Pt2SiGe3 (Pm)

Pt2SiGe3 was derived from PtGe2 (Pnnm) by replacing 25% of the Ge by Si in an ordered pattern.

How was it computed?
r2SCAN: meta-GGA DFT, gave the structure
PBEsol: plane-wave DFT, relaxed for itself

Computing times, on virtual CPUs of a shared AMD EPYC server
Method | k-points | One run
r2SCAN | 7×6×13 | 2.3 min on 1 CPU
PBEsol | 7×6×13 | 97 s on 1 CPU
One run is the wall time to compute the 6-atom cell from scratch, at fixed geometry with those k-points, plus any analysis of its bands, orbitals and charges, which differs between methods.

The density of states is a broadened average over interpolated bands, and can be 20% or more from the value at the Fermi level itself.

Where are the atoms?
{"space_group": "Pm (No. 6)", "abc_angstrom": [5.732, 2.92, 6.185], "angles": [90, 90.93, 90], "sites": [["Si", "1a", 0.1699, 0, 0.3737], ["Ge", "1a", 0.8405, 0, 0.6217], ["Ge", "1b", 0.6673, 0.5, 0.1279], ["Ge", "1b", 0.3319, 0.5, 0.8717], ["Pt", "1a", 0.0035, 0, 0.0103], ["Pt", "1b", 0.4869, 0.5, 0.4946]]}

What does the calculation predict?
Property | r2SCAN | PBEsol
Formation energy (eV/atom) | −0.347 | −0.411
Volume per atom (Å³) | 17.25 | 17.00
Bulk modulus (GPa) | n/a | 139
Density of states within 0.4 eV of E_F (states/eV per atom) | 0.35 | 0.36
Shear modulus (GPa) | n/a | 60
Debye temperature from elasticity (K) | n/a | 311

It has no band gap in r2SCAN, and the states at the Fermi level are mainly Ge p and Pt d. The machine-learned potential MACE-MPA-0 has no result, as it relaxes the crystal to another structure.

What is known of its stability?
At 0 K, r2SCAN finds no imaginary vibration at the zone centre.